Computed properties of Al7P2As3Sb2 (R3m)

This crystal was built from In7P2As3Sb2 (R3m; itself made from InP by substitution) by replacing In by Al.

VASP relaxed the cell in r2SCAN, with PBE PAW potentials (Al, P, As, Sb), a 450 eV cutoff, Gaussian smearing of 0.02 eV. That geometry also served for the hybrid HSE06 (VASP). A copy was also relaxed with PBEsol (VASP).

Computing times, on virtual CPUs of a shared Intel Xeon server
Method | k-points | One run
r2SCAN (VASP) | 8×8×8 | 6.8 min on 2 CPUs
PBEsol (VASP) | 8×8×8 | 3.2 min on 2 CPUs
TM (VASP) | 8×8×8 | 7.1 min on 2 CPUs
HSE06 (VASP) | 4×4×4 | 6.8 min on 16 CPUs
One run is the wall time to compute the 14-atom cell from scratch, at fixed geometry with those k-points, plus any analysis of its bands, orbitals and charges, which differs between methods.

Spin-orbit coupling is left out of the properties listed below, though the crystal holds Sb. The formation energy's elemental references include orthorhombic P.

The crystal is trigonal (R3m). Its primitive cell in POSCAR format:
Al7P2As3Sb2
1.0
0 2.0351 -3.525
0 2.0351 3.525
23.3544 -2.0351 -1.175
P As Al Sb
2 3 7 2
Direct
0.1801 0.3602 0.5402
0.6039 0.2078 0.8117
0.0354 0.0709 0.1063
0.4682 0.9363 0.4045
0.8919 0.7839 0.6758
0.0004 0.0008 0.0012
0.7134 0.4268 0.1401
0.4331 0.8663 0.2994
0.1462 0.2924 0.4386
0.8568 0.7137 0.5705
0.57 0.14 0.71
0.2806 0.5612 0.8418
0.7513 0.5027 0.254
0.3186 0.6371 0.9557

Property | r2SCAN | HSE06 | PBEsol
Band gap (eV) | 0.68 | 1.01 | 0.30
Formation energy (eV/atom) | −0.501 | n/a | −0.332
Volume per atom (Å³) | 23.93 | n/a | 23.89
Harmonic-mean electron mass (m_e) | 0.350 | n/a | 0.343
Harmonic-mean hole mass (m_e) | 0.29 | n/a | 0.27

In r2SCAN the gap is indirect; the valence edge is mainly Sb p.

At 0 K, the machine-learned potential PET-MAD-S 1.6+D3(BJ) finds no imaginary vibration in a supercell of 56 atoms.